Orthorhombic Ni4Mn3Cu from first principles

Ni4Mn3Cu was modelled from NiCu (Pmmn) by replacing 75% of the Cu by Mn in an ordered pattern.

r2SCAN: meta-GGA DFT (our DFT code), gave the structure
PET-OMat-S: machine-learned potential, relaxed for itself
LDA: plane-wave DFT (VASP), at the r2SCAN geometry

Computing times, on virtual CPUs of a shared AMD EPYC server
Method | k-points | One run
r2SCAN (our DFT code) | 9×9×9 | 3 min on 2 CPUs
LDA (VASP) | 9×9×9 | not given
r2SCAN+rVV10 (our DFT code) | 9×9×9 | 2.2 min on 2 CPUs
PET-OMat-S | n/a | under 1 s on 1 CPU
PBEsol+DMFT (w2dynamics) | 8×8×8 | not given
One run is the wall time to compute the 8-atom cell from scratch, at fixed geometry with those k-points, plus any analysis of its bands, orbitals and charges, which differs between methods. DMFT's k-points and times are for primitive cells, which can have fewer atoms, and one run covers its bands and all the iterations of its loop.

r2SCAN tends to overstate a metal's moments. The formation energy's elemental references include antiferromagnetic fcc Mn. The density of states is a broadened average over interpolated bands, and can be 20% or more from the value at the Fermi level itself. Bulk Ni4Mn3Cu was computed with parallel spins. At its relaxed geometry under PBEsol, one antiparallel start ends about 220 meV per magnetic atom higher, and no other order was tried. That test may not hold for r2SCAN, which finds much larger moments.

Orthorhombic, Fmm2 (No. 42), with a = 5.227 Å, b = 7.257 Å, c = 10.148 Å
Ni 8b (1/4, 1/4, 0.4330), 4a (0, 0, 0.5621), 4a (0, 0, 0.0684)
Mn 8b (1/4, 1/4, 0.1785), 4a (0, 0, 0.8276)
Cu 4a (0, 0, 0.3188)

Property | r2SCAN | PET-OMat-S | LDA
Formation energy (eV/atom) | −0.070 | 0.034 | n/a
Spin moment per atom (μB) | 1.74 | n/a | 1.40
Volume per atom (Å³) | 12.03 | 11.84 | n/a
Bulk modulus (GPa) | n/a | 106 | n/a
Density of states within 0.4 eV of E_F (states/eV per atom) | 0.57 | n/a | 1.44

It has no band gap in r2SCAN. Dynamical mean-field theory (PBEsol+DMFT in w2dynamics; U = 9.4 eV and J = 0.98 eV on Cu d; U = 6 eV and J = 0.76 eV on Mn d; U = 8.5 eV and J = 0.93 eV on Ni d) describes the paramagnet at 600 K. Such results depend on U and J. The paramagnet is a bad metal, in which d electrons of Mn scatter too strongly to form quasiparticles, so it has no mass enhancement. It has unscreened d moments of up to 3.5 μB.

At 0 K, r2SCAN finds no imaginary vibration at the zone centre.